Orthorhombic BaLuAgSe3 from first principles

This crystal was derived from BaYAgSe3 (Cmcm) by replacing Y by Lu.

Structure relaxed by HSE06 in our DFT code. Relaxed separately: r2SCAN (our DFT code), the machine-learned potential PET-OMAD-S and r2SCAN+D3(BJ) (our DFT code).

Computing times, on virtual CPUs of a shared Intel Xeon server
Method | k-points | One run
HSE06 (our DFT code) | 5×5×2 | 1.8 min on 4 CPUs
r2SCAN (our DFT code) | 6×6×2 | 3.2 min on 1 CPU
r2SCAN+D3(BJ) (our DFT code) | 6×6×2 | 1.8 min on 1 CPU
DD-RSH-CAM (VASP) | 3×3×1 | not given
PET-OMAD-S | n/a | under 1 s on 1 CPU
One run is the wall time to compute the 12-atom cell from scratch, at fixed geometry with those k-points, plus any analysis of its bands, orbitals and charges, which differs between methods. One run of DD-RSH-CAM (VASP) leaves out the run for its permittivity. Semilocal runs correct the energies, forces and stresses of HSE06 (our DFT code) for a coarse k-mesh, and a single run's time leaves them out.

The HSE06 k-mesh is coarse, which can put its gap about 0.05 eV off.

data_BaLuAgSe3
_symmetry_space_group_name_H-M 'Cmcm'
_symmetry_Int_Tables_number 63
_cell_length_a 4.237
_cell_length_b 14.178
_cell_length_c 10.649
_cell_angle_alpha 90
_cell_angle_beta 90
_cell_angle_gamma 90
loop_
_atom_site_label
_atom_site_fract_x
_atom_site_fract_y
_atom_site_fract_z
Se1 0 0.0782 0.75
Se2 0 0.634 0.0468
Lu1 0 0 0
Ag1 0 0.5317 0.25
Ba1 0 0.2494 0.25

Band gap (eV): HSE06 gives 2.11, r2SCAN gives 1.65, r2SCAN+D3(BJ) gives 1.62
Formation energy (eV/atom): HSE06 gives −1.717, r2SCAN gives −1.748, PET-OMAD-S gives −1.436, r2SCAN+D3(BJ) gives −1.762
Volume per atom (Å³): HSE06 gives 26.65, r2SCAN gives 26.55, PET-OMAD-S gives 25.56, r2SCAN+D3(BJ) gives 25.97
Bulk modulus (GPa): PET-OMAD-S gives 43
Harmonic-mean electron mass (m_e): r2SCAN gives 0.596, r2SCAN+D3(BJ) gives 0.600
Harmonic-mean hole mass (m_e): r2SCAN gives 0.45, r2SCAN+D3(BJ) gives 0.44
Shear modulus (GPa): PET-OMAD-S gives 20
Debye temperature from elasticity (K): PET-OMAD-S gives 191

In HSE06 the gap is indirect. GAM in the program VASP disagrees on the volume per atom, giving 28.78 Å³.

At 0 K, HSE06 finds no imaginary vibration at the zone centre.